Relaxed structures: Ni3Al

In Ni3Al, one Al atom in 8 was replaced by Mn, Cu or Au. All runs used one cell of 32 atoms, in which the atoms and the lattice relaxed.

Mn substituting for Al in Ni3Al (Pm-3m), 1 in 8, spin-polarized, relaxed in r2SCAN:
{"group": "Pm-3m", "cell": {"a": 7.061}, "sites": [["Al", "1b", 0.5, 0.5, 0.5], ["Al", "3c", 0, 0.5, 0.5], ["Al", "3d", 0, 0, 0.5], ["Mn", "1a", 0, 0, 0], ["Ni", "12i", 0, 0.2512, 0.2512], ["Ni", "12j", 0.2502, 0.2502, 0.5]]}

Mn substituting for Al in Ni3Al (Pm-3m), 1 in 8, spin-polarized, relaxed in PBEsol:
{"group": "Pm-3m", "cell": {"a": 7.031}, "sites": [["Al", "1b", 0.5, 0.5, 0.5], ["Al", "3c", 0, 0.5, 0.5], ["Al", "3d", 0, 0, 0.5], ["Mn", "1a", 0, 0, 0], ["Ni", "12i", 0, 0.2484, 0.2484], ["Ni", "12j", 0.2498, 0.2498, 0.5]]}

Mn substituting for Al in Ni3Al (Pm-3m), 1 in 8, spin-polarized, relaxed in r2SCAN+rVV10:
{"group": "Pm-3m", "cell": {"a": 7.04}, "sites": [["Al", "1b", 0.5, 0.5, 0.5], ["Al", "3c", 0, 0.5, 0.5], ["Al", "3d", 0, 0, 0.5], ["Mn", "1a", 0, 0, 0], ["Ni", "12i", 0, 0.251, 0.251], ["Ni", "12j", 0.2501, 0.2501, 0.5]]}

Mn substituting for Al in Ni3Al (Pm-3m), 1 in 8, spin-polarized, relaxed in HSE06:
{"group": "Pm-3m", "cell": {"a": 7.097}, "sites": [["Al", "1b", 0.5, 0.5, 0.5], ["Al", "3c", 0, 0.5, 0.5], ["Al", "3d", 0, 0, 0.5], ["Mn", "1a", 0, 0, 0], ["Ni", "12i", 0, 0.2521, 0.2521], ["Ni", "12j", 0.2504, 0.2504, 0.5]]}

Cu substituting for Al in Ni3Al (Pm-3m), 1 in 8, spin-polarized, relaxed in r2SCAN:
{"group": "Pm-3m", "cell": {"a": 7.048}, "sites": [["Al", "1b", 0.5, 0.5, 0.5], ["Al", "3c", 0, 0.5, 0.5], ["Al", "3d", 0, 0, 0.5], ["Cu", "1a", 0, 0, 0], ["Ni", "12i", 0, 0.2495, 0.2495], ["Ni", "12j", 0.2497, 0.2497, 0.5]]}

Cu substituting for Al in Ni3Al (Pm-3m), 1 in 8, spin-polarized, relaxed in PBEsol:
{"group": "Pm-3m", "cell": {"a": 7.032}, "sites": [["Al", "1b", 0.5, 0.5, 0.5], ["Al", "3c", 0, 0.5, 0.5], ["Al", "3d", 0, 0, 0.5], ["Cu", "1a", 0, 0, 0], ["Ni", "12i", 0, 0.2492, 0.2492], ["Ni", "12j", 0.2497, 0.2497, 0.5]]}

Cu substituting for Al in Ni3Al (Pm-3m), 1 in 8, spin-polarized, relaxed in r2SCAN+rVV10:
{"group": "Pm-3m", "cell": {"a": 7.027}, "sites": [["Al", "1b", 0.5, 0.5, 0.5], ["Al", "3c", 0, 0.5, 0.5], ["Al", "3d", 0, 0, 0.5], ["Cu", "1a", 0, 0, 0], ["Ni", "12i", 0, 0.2494, 0.2494], ["Ni", "12j", 0.2496, 0.2496, 0.5]]}

Cu substituting for Al in Ni3Al (Pm-3m), 1 in 8, spin-polarized, relaxed in HSE06:
{"group": "Pm-3m", "cell": {"a": 7.079}, "sites": [["Al", "1b", 0.5, 0.5, 0.5], ["Al", "3c", 0, 0.5, 0.5], ["Al", "3d", 0, 0, 0.5], ["Cu", "1a", 0, 0, 0], ["Ni", "12i", 0, 0.2506, 0.2506], ["Ni", "12j", 0.2498, 0.2498, 0.5]]}

Au substituting for Al in Ni3Al (Pm-3m), 1 in 8, spin-polarized, relaxed in r2SCAN:
{"group": "Pm-3m", "cell": {"a": 7.094}, "sites": [["Al", "1b", 0.5, 0.5, 0.5], ["Al", "3c", 0, 0.5, 0.5], ["Al", "3d", 0, 0, 0.5], ["Au", "1a", 0, 0, 0], ["Ni", "12i", 0, 0.2553, 0.2553], ["Ni", "12j", 0.2509, 0.2509, 0.5]]}

Au substituting for Al in Ni3Al (Pm-3m), 1 in 8, spin-polarized, relaxed in PBEsol:
{"group": "Pm-3m", "cell": {"a": 7.075}, "sites": [["Al", "1b", 0.5, 0.5, 0.5], ["Al", "3c", 0, 0.5, 0.5], ["Al", "3d", 0, 0, 0.5], ["Au", "1a", 0, 0, 0], ["Ni", "12i", 0, 0.2547, 0.2547], ["Ni", "12j", 0.2511, 0.2511, 0.5]]}

Au substituting for Al in Ni3Al (Pm-3m), 1 in 8, spin-polarized, relaxed in r2SCAN+rVV10:
{"group": "Pm-3m", "cell": {"a": 7.073}, "sites": [["Al", "1b", 0.5, 0.5, 0.5], ["Al", "3c", 0, 0.5, 0.5], ["Al", "3d", 0, 0, 0.5], ["Au", "1a", 0, 0, 0], ["Ni", "12i", 0, 0.2551, 0.2551], ["Ni", "12j", 0.2509, 0.2509, 0.5]]}

Au substituting for Al in Ni3Al (Pm-3m), 1 in 8, spin-polarized, relaxed in HSE06 (doubtful):
{"group": "Pm-3m", "cell": {"a": 7.133}, "sites": [["Al", "1b", 0.5, 0.5, 0.5], ["Al", "3c", 0, 0.5, 0.5], ["Al", "3d", 0, 0, 0.5], ["Au", "1a", 0, 0, 0], ["Ni", "12i", 0, 0.2554, 0.2554], ["Ni", "12j", 0.2501, 0.2501, 0.5]]}
